Relaxed structures: W2TiMoS8

One point defect at a time was put into W2TiMoS8: S vacancy (site 6 of 8); W-on-Ti antisite; H interstitial. The perfect cell has 48 atoms. Its lattice was held, and the atoms relaxed.

A neutral S vacancy (site 6 of 8) in W2TiMoS8 (P3m1), 48-atom cell, relaxed in r2SCAN+D3(BJ):
{"group": "P3m1", "cell": {"a": 6.403, "c": 24.58}, "sites": [["Mo", "1a", 0, 0, 0.6255], ["Mo", "3d", 0, 0.5, 0.6255], ["S", "1a", 0, 0, 0.4381], ["S", "1a", 0, 0, 0.8128], ["S", "1a", 0, 0, 0.9369], ["S", "1c", "2/3", "1/3", 0.0619], ["S", "1c", "2/3", "1/3", 0.1879], ["S", "1c", "2/3", "1/3", 0.5628], ["S", "1c", "2/3", "1/3", 0.6883], ["S", "3d", 0, 0.5, 0.8128], ["S", "3d", 0.0057, 0.5028, 0.4374], ["S", "3d", 0.1665, 0.3329, 0.1879], ["S", "3d", 0.1667, 0.3333, 0.5628], ["S", "3d", 0.1667, 0.3333, 0.6883], ["S", "3d", 0.1667, 0.3335, 0.0618], ["S", "3d", 0.5, 0, 0.9368], ["S", "3d", 0.501, 0.002, 0.3121], ["Ti", "1c", "2/3", "1/3", 0.8748], ["Ti", "3d", 0.1667, 0.3333, 0.8748], ["W", "1a", 0, 0, 0.1248], ["W", "1c", "2/3", "1/3", 0.3749], ["W", "3d", 0.1629, 0.3257, 0.3748], ["W", "3d", 0.5, 0, 0.1249]]}

A neutral S vacancy (site 6 of 8) in W2TiMoS8 (P3m1), 48-atom cell, relaxed in rVV10:
{"group": "P3m1", "cell": {"a": 6.496, "c": 24.708}, "sites": [["Mo", "1a", 0, 0, 0.6255], ["Mo", "3d", 0, 0.5, 0.6255], ["S", "1a", 0, 0, 0.4386], ["S", "1a", 0, 0, 0.8124], ["S", "1a", 0, 0, 0.9373], ["S", "1c", "2/3", "1/3", 0.0614], ["S", "1c", "2/3", "1/3", 0.1886], ["S", "1c", "2/3", "1/3", 0.5622], ["S", "1c", "2/3", "1/3", 0.6888], ["S", "3d", 0, 0.5, 0.8124], ["S", "3d", 0.0055, 0.5027, 0.4378], ["S", "3d", 0.1665, 0.3329, 0.1886], ["S", "3d", 0.1666, 0.3333, 0.5622], ["S", "3d", 0.1667, 0.3333, 0.6888], ["S", "3d", 0.1667, 0.3335, 0.0613], ["S", "3d", 0.5, 0, 0.9373], ["S", "3d", 0.5009, 0.0018, 0.3113], ["Ti", "1c", "2/3", "1/3", 0.8748], ["Ti", "3d", 0.1667, 0.3333, 0.8749], ["W", "1a", 0, 0, 0.1249], ["W", "1c", "2/3", "1/3", 0.3747], ["W", "3d", 0, 0.5, 0.125], ["W", "3d", 0.1626, 0.3251, 0.3746]]}

A neutral W-on-Ti antisite in W2TiMoS8 (P3m1), 48-atom cell, relaxed in r2SCAN+D3(BJ):
{"group": "P3m1", "cell": {"a": 6.403, "c": 24.58}, "sites": [["Mo", "1a", 0, 0, 0.6257], ["Mo", "3d", 0.5, 0, 0.6256], ["S", "1a", 0, 0, 0.3123], ["S", "1a", 0, 0, 0.4383], ["S", "1a", 0, 0, 0.8117], ["S", "1a", 0, 0, 0.9377], ["S", "1c", "2/3", "1/3", 0.0614], ["S", "1c", "2/3", "1/3", 0.1873], ["S", "1c", "2/3", "1/3", 0.5629], ["S", "1c", "2/3", "1/3", 0.6885], ["S", "3d", 0.1667, 0.3333, 0.1873], ["S", "3d", 0.1667, 0.3333, 0.5629], ["S", "3d", 0.1667, 0.3334, 0.6884], ["S", "3d", 0.1667, 0.3334, 0.0614], ["S", "3d", 0.5, 0, 0.3123], ["S", "3d", 0.5, 0, 0.4383], ["S", "3d", 0.5019, 0.0037, 0.9369], ["S", "3d", 0.5019, 0.0037, 0.8125], ["Ti", "3d", 0.1649, 0.3299, 0.8747], ["W", "1a", 0, 0, 0.1244], ["W", "1c", "2/3", "1/3", 0.3753], ["W", "1c", "2/3", "1/3", 0.8747], ["W", "3d", 0, 0.5, 0.1244], ["W", "3d", "1/6", "1/3", 0.3753]]}

A neutral W-on-Ti antisite in W2TiMoS8 (P3m1), 48-atom cell, relaxed in rVV10:
{"group": "P3m1", "cell": {"a": 6.496, "c": 24.708}, "sites": [["Mo", "1a", 0, 0, 0.6256], ["Mo", "3d", 0.5, 0, 0.6256], ["S", "1a", 0, 0, 0.3116], ["S", "1a", 0, 0, 0.4389], ["S", "1a", 0, 0, 0.8113], ["S", "1a", 0, 0, 0.9382], ["S", "1c", "2/3", "1/3", 0.0608], ["S", "1c", "2/3", "1/3", 0.188], ["S", "1c", "2/3", "1/3", 0.5623], ["S", "1c", "2/3", "1/3", 0.689], ["S", "3d", 0.1667, 0.3333, 0.188], ["S", "3d", 0.1667, 0.3333, 0.5623], ["S", "3d", 0.1667, 0.3333, 0.689], ["S", "3d", 0.1667, 0.3334, 0.0608], ["S", "3d", 0.5, 0, 0.3116], ["S", "3d", 0.5, 0, 0.4389], ["S", "3d", 0.5014, 0.0029, 0.9374], ["S", "3d", 0.5014, 0.0029, 0.8121], ["Ti", "3d", 0.1647, 0.3294, 0.8747], ["W", "1a", 0, 0, 0.1244], ["W", "1c", "2/3", "1/3", 0.3752], ["W", "1c", "2/3", "1/3", 0.8747], ["W", "3d", 0, 0.5, 0.1244], ["W", "3d", "1/6", "1/3", 0.3752]]}

A neutral H interstitial in W2TiMoS8 (P3m1), 48-atom cell, relaxed in r2SCAN+D3(BJ):
{"group": "P3m1", "cell": {"a": 6.403, "c": 24.58}, "sites": [["H", "1a", 0, 0, 0.9857], ["Mo", "1a", 0, 0, 0.6252], ["Mo", "3d", 0.5, 0, 0.6253], ["S", "1a", 0, 0, 0.3129], ["S", "1a", 0, 0, 0.4389], ["S", "1a", 0, 0, 0.8153], ["S", "1a", 0, 0, 0.9307], ["S", "1c", "2/3", "1/3", 0.0625], ["S", "1c", "2/3", "1/3", 0.1889], ["S", "1c", "2/3", "1/3", 0.5625], ["S", "1c", "2/3", "1/3", 0.688], ["S", "3d", 0.1665, 0.3329, 0.688], ["S", "3d", 0.1667, 0.3335, 0.5625], ["S", "3d", 0.1667, 0.3335, 0.1888], ["S", "3d", 0.1669, 0.3339, 0.0628], ["S", "3d", 0.5, 0, 0.313], ["S", "3d", 0.5, 0, 0.4389], ["S", "3d", 0.5001, 0.0003, 0.9355], ["S", "3d", 0.5004, 0.0009, 0.81], ["Ti", "1c", "2/3", "1/3", 0.8722], ["Ti", "3d", 0.174, 0.348, 0.8721], ["W", "1a", 0, 0, 0.1259], ["W", "1c", "2/3", "1/3", 0.3759], ["W", "3d", 0.1667, 0.3333, 0.3759], ["W", "3d", 0.5003, 0.0007, 0.1257]]}

A neutral H interstitial in W2TiMoS8 (P3m1), 48-atom cell, relaxed in rVV10:
{"group": "P3m1", "cell": {"a": 6.496, "c": 24.708}, "sites": [["H", "1a", 0, 0, 0.986], ["Mo", "1a", 0, 0, 0.625], ["Mo", "3d", 0.5, 0, 0.6251], ["S", "1a", 0, 0, 0.3123], ["S", "1a", 0, 0, 0.4395], ["S", "1a", 0, 0, 0.8151], ["S", "1a", 0, 0, 0.9307], ["S", "1c", "2/3", "1/3", 0.0621], ["S", "1c", "2/3", "1/3", 0.1897], ["S", "1c", "2/3", "1/3", 0.5618], ["S", "1c", "2/3", "1/3", 0.6884], ["S", "3d", 0.1664, 0.3329, 0.6884], ["S", "3d", 0.1667, 0.3335, 0.1896], ["S", "3d", 0.1668, 0.3335, 0.5618], ["S", "3d", 0.167, 0.334, 0.0624], ["S", "3d", 0.5, 0, 0.3123], ["S", "3d", 0.5, 0, 0.4395], ["S", "3d", 0.5, 0, 0.9359], ["S", "3d", 0.5007, 0.0014, 0.8095], ["Ti", "1c", "2/3", "1/3", 0.8726], ["Ti", "3d", 0.1746, 0.3491, 0.8718], ["W", "1a", 0, 0, 0.1261], ["W", "1c", "2/3", "1/3", 0.3759], ["W", "3d", 0.1667, 0.3333, 0.3759], ["W", "3d", 0.5003, 0.0007, 0.126]]}
